Relaxed structures: La2PtCuGe4

Films of La2PtCuGe4 with (010) faces were cut to different thicknesses. Each has the bulk's composition, and bare surfaces. Indices refer to the conventional cell of the ordered crystal (Amm2). The in-plane lattice was held at the bulk's, and all atoms relaxed.

La2PtCuGe4 (Amm2), relaxed in PBEsol:
{"group": "Amm2", "cell": {"a": 4.327, "b": 4.346, "c": 17.117}, "sites": [["Cu", "2b", 0.5, 0, 0.4335], ["Ge", "2a", 0, 0, 0.362], ["Ge", "2a", 0, 0, 0.6467], ["Ge", "2b", 0.5, 0, 0.5714], ["Ge", "2b", 0.5, 0, 0.8631], ["La", "2a", 0, 0, 0.9994], ["La", "2b", 0.5, 0, 0.2143], ["Pt", "2a", 0, 0, 0.79]]}

The (010) surface of La2PtCuGe4 (Amm2), 4.3 Å film, relaxed in r2SCAN:
16
Lattice="17.2456 0 0 0 4.3465 0 0 0 15.1733" pbc="T T F"
Ge 11.34 2.173 6.141
Ge 2.113 0 6.241
La 9.118 0 6.343
La 4.316 2.173 6.291
Pt 12.336 0 6.835
Cu 1.113 2.173 6.789
Ge 14.743 0 6.999
Ge 7.343 2.173 7.507
Ge 15.966 2.173 7.666
Ge 6.12 0 8.175
Pt 3.713 0 8.338
Cu 9.736 2.173 8.384
La 0.495 0 8.83
Ge 10.736 0 8.932
La 12.939 2.173 8.882
Ge 2.717 2.173 9.032

The (010) surface of La2PtCuGe4 (Amm2), 4.3 Å film, relaxed in PBEsol:
16
Lattice="17.1167 0 0 0 4.3271 0 0 0 15.1733" pbc="T T F"
Ge 11.203 2.164 6.143
Ge 2.121 0 6.255
La 9.023 0 6.362
La 4.311 2.164 6.356
Pt 12.227 0 6.813
Cu 1.127 2.164 6.813
Ge 14.639 0 7.002
Ge 7.305 2.164 7.531
Ge 15.863 2.164 7.643
Ge 6.08 0 8.172
Pt 3.668 0 8.361
Cu 9.685 2.164 8.361
La 0.465 0 8.812
La 12.87 2.164 8.817
Ge 10.68 0 8.919
Ge 2.645 2.164 9.03

The (010) surface of La2PtCuGe4 (Amm2), 6.5 Å film, relaxed in r2SCAN:
24
Lattice="17.2456 0 0 0 4.3465 0 0 0 17.3466" pbc="T T F"
Ge 2.404 0 6.263
Ge 14.691 0 6.303
Ge 11.066 2.173 6.315
Cu 1.235 2.173 6.472
Ge 16.069 2.173 6.515
La 8.796 0 6.602
La 4.618 2.173 6.616
Pt 12.274 0 6.672
La 0.087 0 8.673
Pt 3.569 0 8.673
Ge 6.077 0 8.673
Ge 10.879 0 8.673
Ge 2.273 2.173 8.673
Ge 7.376 2.173 8.673
Cu 9.771 2.173 8.673
La 13.547 2.173 8.673
La 8.796 0 10.745
Pt 12.274 0 10.675
La 4.618 2.173 10.731
Ge 16.069 2.173 10.832
Cu 1.235 2.173 10.875
Ge 14.691 0 11.044
Ge 11.066 2.173 11.032
Ge 2.404 0 11.084

The (010) surface of La2PtCuGe4 (Amm2), 6.5 Å film, relaxed in PBEsol:
24
Lattice="17.1167 0 0 0 4.3271 0 0 0 17.3466" pbc="T T F"
Ge 2.398 0 6.287
Ge 10.95 2.164 6.345
Ge 14.59 0 6.367
Cu 1.241 2.164 6.487
La 8.693 0 6.634
Ge 15.965 2.164 6.587
Pt 12.174 0 6.678
La 4.612 2.164 6.657
La 0.089 0 8.673
Pt 3.553 0 8.673
Ge 6.044 0 8.673
Ge 10.784 0 8.673
Ge 2.257 2.164 8.673
Ge 7.322 2.164 8.673
Cu 9.698 2.164 8.673
La 13.433 2.164 8.673
La 8.693 0 10.712
Pt 12.174 0 10.669
La 4.612 2.164 10.69
Ge 15.965 2.164 10.76
Cu 1.241 2.164 10.86
Ge 14.59 0 10.98
Ge 10.95 2.164 11.002
Ge 2.398 0 11.059

The (010) surface of La2PtCuGe4 (Amm2), 8.7 Å film, relaxed in r2SCAN:
32
Lattice="17.2456 0 0 0 4.3465 0 0 0 19.52" pbc="T T F"
Ge 11.181 2.173 6.198
Ge 2.323 0 6.288
Ge 14.724 0 6.324
La 8.95 0 6.503
Cu 1.225 2.173 6.532
Ge 16.078 2.173 6.534
Pt 12.31 0 6.601
La 4.544 2.173 6.653
Ge 7.333 2.173 8.145
Cu 9.732 2.173 8.565
La 13.545 2.173 8.623
La 0.007 0 8.698
Pt 3.572 0 8.653
Ge 10.969 0 8.67
Ge 2.284 2.173 8.747
Ge 6.068 0 8.844
Ge 14.691 0 10.676
La 8.63 0 10.822
Ge 10.906 2.173 10.773
Ge 2.346 0 10.85
Pt 12.195 0 10.867
La 4.922 2.173 10.896
Cu 1.11 2.173 10.955
Ge 15.956 2.173 11.375
Pt 3.687 0 12.919
La 13.167 2.173 12.867
La 0.327 0 13.017
Ge 7.455 2.173 12.986
Cu 9.847 2.173 12.988
Ge 6.101 0 13.196
Ge 10.945 0 13.232
Ge 2.558 2.173 13.322

The (010) surface of La2PtCuGe4 (Amm2), 8.7 Å film, relaxed in PBEsol:
32
Lattice="17.1167 0 0 0 4.3271 0 0 0 19.52" pbc="T T F"
Ge 2.324 0 6.317
Ge 11.041 2.164 6.256
Ge 14.613 0 6.409
La 8.838 0 6.567
Pt 12.197 0 6.621
Cu 1.233 2.164 6.555
Ge 15.973 2.164 6.607
La 4.542 2.164 6.709
Ge 7.287 2.164 8.237
Cu 9.672 2.164 8.568
La 13.435 2.164 8.632
La 0.013 0 8.713
Pt 3.56 0 8.653
Ge 10.883 0 8.689
Ge 2.266 2.164 8.756
Ge 6.036 0 8.871
Ge 14.594 0 10.649
Ge 2.325 0 10.831
La 8.571 0 10.807
Ge 10.824 2.164 10.764
Pt 12.118 0 10.867
La 4.876 2.164 10.888
Cu 1.114 2.164 10.952
Ge 15.845 2.164 11.283
La 13.1 2.164 12.811
Pt 3.639 0 12.899
Ge 7.414 2.164 12.913
La 0.28 0 12.953
Cu 9.791 2.164 12.965
Ge 6.054 0 13.111
Ge 10.882 0 13.203
Ge 2.483 2.164 13.264

The (010) surface of La2PtCuGe4 (Amm2), 10.9 Å film, relaxed in r2SCAN:
40
Lattice="17.2456 0 0 0 4.3465 0 0 0 21.6933" pbc="T T F"
Ge 2.387 0 6.236
Ge 14.712 0 6.334
Ge 11.127 2.173 6.294
Ge 16.085 2.173 6.422
Cu 1.246 2.173 6.463
La 8.906 0 6.565
Pt 12.283 0 6.638
La 4.601 2.173 6.603
Ge 7.349 2.173 8.328
La 0.045 0 8.604
Pt 3.582 0 8.631
Cu 9.748 2.173 8.636
La 13.55 2.173 8.632
Ge 6.074 0 8.723
Ge 10.945 0 8.704
Ge 2.304 2.173 8.668
Ge 2.371 0 10.847
La 8.572 0 10.847
Pt 12.219 0 10.847
Ge 14.693 0 10.847
Cu 1.126 2.173 10.847
La 4.911 2.173 10.847
Ge 10.94 2.173 10.847
Ge 16.012 2.173 10.847
Ge 6.074 0 12.971
Ge 10.945 0 12.989
Ge 2.304 2.173 13.025
La 0.045 0 13.089
Pt 3.582 0 13.062
Cu 9.748 2.173 13.057
La 13.55 2.173 13.061
Ge 7.349 2.173 13.365
La 8.906 0 15.128
Pt 12.283 0 15.055
La 4.601 2.173 15.09
Cu 1.246 2.173 15.231
Ge 16.085 2.173 15.271
Ge 14.712 0 15.359
Ge 11.127 2.173 15.4
Ge 2.387 0 15.458

The (010) surface of La2PtCuGe4 (Amm2), 10.9 Å film, relaxed in PBEsol:
40
Lattice="17.1167 0 0 0 4.3271 0 0 0 21.6933" pbc="T T F"
Ge 2.379 0 6.29
Ge 10.997 2.164 6.36
Ge 14.604 0 6.455
Cu 1.246 2.164 6.507
Ge 15.976 2.164 6.516
La 8.79 0 6.643
Pt 12.174 0 6.664
La 4.597 2.164 6.672
Ge 7.303 2.164 8.425
La 0.043 0 8.648
Pt 3.566 0 8.652
Ge 6.04 0 8.744
Ge 10.858 0 8.729
Ge 2.286 2.164 8.692
Cu 9.683 2.164 8.661
La 13.444 2.164 8.662
Ge 2.353 0 10.847
La 8.507 0 10.847
Pt 12.144 0 10.847
Ge 14.597 0 10.847
Cu 1.119 2.164 10.847
La 4.88 2.164 10.847
Ge 10.869 2.164 10.847
Ge 15.896 2.164 10.847
Ge 6.04 0 12.95
La 0.043 0 13.046
Pt 3.566 0 13.042
Ge 10.858 0 12.965
Ge 2.286 2.164 13.001
Cu 9.683 2.164 13.032
La 13.444 2.164 13.031
Ge 7.303 2.164 13.269
La 8.79 0 15.05
Pt 12.174 0 15.029
La 4.597 2.164 15.022
Ge 14.604 0 15.238
Cu 1.246 2.164 15.186
Ge 15.976 2.164 15.178
Ge 10.997 2.164 15.333
Ge 2.379 0 15.403
